Relaxed structures: GeSe2O6

Biaxial strain was applied to GeSe2O6 in the (100) plane. Positive strain is tensile. The atoms and the rest of the lattice relaxed, so that the only stress is the imposed one.

GeSe2O6 (P21/c), relaxed in PBEsol:
{"group": "P2_1/c", "cell": {"a": 5.077, "b": 6.78, "c": 8.843, "beta": 124.08}, "sites": [["Ge", "2a", 0, 0, 0], ["O", "4e", 0.1942, 0.5825, 0.7454], ["O", "4e", 0.2817, 0.2208, 0.0826], ["O", "4e", 0.2931, 0.6634, 0.4906], ["Se", "4e", 0.3167, 0.6752, 0.3015]]}

GeSe2O6 (P21/c), -1% biaxial strain in the (100) plane, relaxed in r2SCAN:
{"group": "P2_1/c", "cell": {"a": 5.07, "b": 6.81, "c": 8.742, "beta": 123.81}, "sites": [["Ge", "2a", 0, 0, 0], ["O", "4e", 0.1969, 0.5851, 0.7447], ["O", "4e", 0.2837, 0.2173, 0.0835], ["O", "4e", 0.2879, 0.6608, 0.4861], ["Se", "4e", 0.317, 0.6749, 0.2987]]}

GeSe2O6 (P21/c), -1% biaxial strain in the (100) plane, relaxed in PBEsol:
{"group": "P2_1/c", "cell": {"a": 5.079, "b": 6.712, "c": 8.755, "beta": 123.8}, "sites": [["Ge", "2a", 0, 0, 0], ["O", "4e", 0.1957, 0.5787, 0.7479], ["O", "4e", 0.2774, 0.2252, 0.0791], ["O", "4e", 0.2971, 0.6636, 0.4939], ["Se", "4e", 0.323, 0.6772, 0.3036]]}

GeSe2O6 (P21/c), -0.5% biaxial strain in the (100) plane, relaxed in r2SCAN:
{"group": "P2_1/c", "cell": {"a": 5.069, "b": 6.845, "c": 8.786, "beta": 123.96}, "sites": [["Ge", "2a", 0, 0, 0], ["O", "4e", 0.1961, 0.5871, 0.7434], ["O", "4e", 0.2859, 0.2151, 0.0853], ["O", "4e", 0.2859, 0.6606, 0.4844], ["Se", "4e", 0.3138, 0.6738, 0.2976]]}

GeSe2O6 (P21/c), -0.5% biaxial strain in the (100) plane, relaxed in PBEsol:
{"group": "P2_1/c", "cell": {"a": 5.078, "b": 6.746, "c": 8.799, "beta": 123.93}, "sites": [["Ge", "2a", 0, 0, 0], ["O", "4e", 0.195, 0.5806, 0.7467], ["O", "4e", 0.2795, 0.223, 0.0808], ["O", "4e", 0.2951, 0.6635, 0.4922], ["Se", "4e", 0.3199, 0.6762, 0.3026]]}

GeSe2O6 (P21/c), +0.5% biaxial strain in the (100) plane, relaxed in r2SCAN:
{"group": "P2_1/c", "cell": {"a": 5.066, "b": 6.913, "c": 8.875, "beta": 124.26}, "sites": [["Ge", "2a", 0, 0, 0], ["O", "4e", 0.1942, 0.5911, 0.7406], ["O", "4e", 0.2819, 0.6601, 0.4811], ["O", "4e", 0.2906, 0.2105, 0.0891], ["Se", "4e", 0.3072, 0.6716, 0.2952]]}

GeSe2O6 (P21/c), +0.5% biaxial strain in the (100) plane, relaxed in PBEsol:
{"group": "P2_1/c", "cell": {"a": 5.077, "b": 6.814, "c": 8.887, "beta": 124.21}, "sites": [["Ge", "2a", 0, 0, 0], ["O", "4e", 0.1932, 0.5844, 0.744], ["O", "4e", 0.2841, 0.2186, 0.0844], ["O", "4e", 0.2911, 0.6632, 0.4889], ["Se", "4e", 0.3135, 0.6741, 0.3004]]}

GeSe2O6 (P21/c), +1% biaxial strain in the (100) plane, relaxed in r2SCAN:
{"group": "P2_1/c", "cell": {"a": 5.065, "b": 6.948, "c": 8.919, "beta": 124.41}, "sites": [["Ge", "2a", 0, 0, 0], ["O", "4e", 0.1932, 0.5931, 0.7392], ["O", "4e", 0.2799, 0.6599, 0.4794], ["O", "4e", 0.293, 0.2082, 0.091], ["Se", "4e", 0.3038, 0.6705, 0.294]]}

GeSe2O6 (P21/c), +1% biaxial strain in the (100) plane, relaxed in PBEsol:
{"group": "P2_1/c", "cell": {"a": 5.076, "b": 6.848, "c": 8.932, "beta": 124.35}, "sites": [["Ge", "2a", 0, 0, 0], ["O", "4e", 0.1923, 0.5864, 0.7427], ["O", "4e", 0.2864, 0.2164, 0.0862], ["O", "4e", 0.289, 0.6631, 0.4872], ["Se", "4e", 0.3102, 0.6731, 0.2993]]}

GeSe2O6 (P21/c), +1% biaxial strain in the (100) plane, other dimensions held, relaxed in r2SCAN:
{"group": "P2_1/c", "cell": {"a": 5.083, "b": 6.948, "c": 8.919, "beta": 124.37}, "sites": [["Ge", "2a", 0, 0, 0], ["O", "4e", 0.1944, 0.5932, 0.7391], ["O", "4e", 0.2782, 0.66, 0.4786], ["O", "4e", 0.2932, 0.208, 0.0901], ["Se", "4e", 0.305, 0.6703, 0.2941]]}

GeSe2O6 (P21/c), +1% biaxial strain in the (100) plane, other dimensions held, relaxed in PBEsol:
{"group": "P2_1/c", "cell": {"a": 5.093, "b": 6.848, "c": 8.932, "beta": 124.34}, "sites": [["Ge", "2a", 0, 0, 0], ["O", "4e", 0.1935, 0.5865, 0.7427], ["O", "4e", 0.2865, 0.2161, 0.0854], ["O", "4e", 0.2876, 0.6631, 0.4865], ["Se", "4e", 0.3113, 0.673, 0.2995]]}
